Relaxed structures: HfTiN2Cl2

In HfTiN2Cl2, a fraction x of the Cl atoms was replaced by Br. Every composition used one cell of 12 atoms with 4 of these sites, and the atoms and the lattice relaxed.

HfTiN2Cl2 (P21/m), relaxed in PBE+D3(BJ) (GPAW):
{"group": "P2_1/m", "cell": {"a": 8.05, "b": 3.381, "c": 8.856, "beta": 116.73}, "sites": [["Cl", "2e", 0.2042, 0.75, 0.6406], ["Cl", "2e", 0.2903, 0.25, 0.3235], ["Hf", "2e", 0.3175, 0.25, 0.8831], ["N", "2e", 0.0943, 0.25, 0.9499], ["N", "2e", 0.3904, 0.75, 0.0426], ["Ti", "2e", 0.1698, 0.75, 0.0926]]}
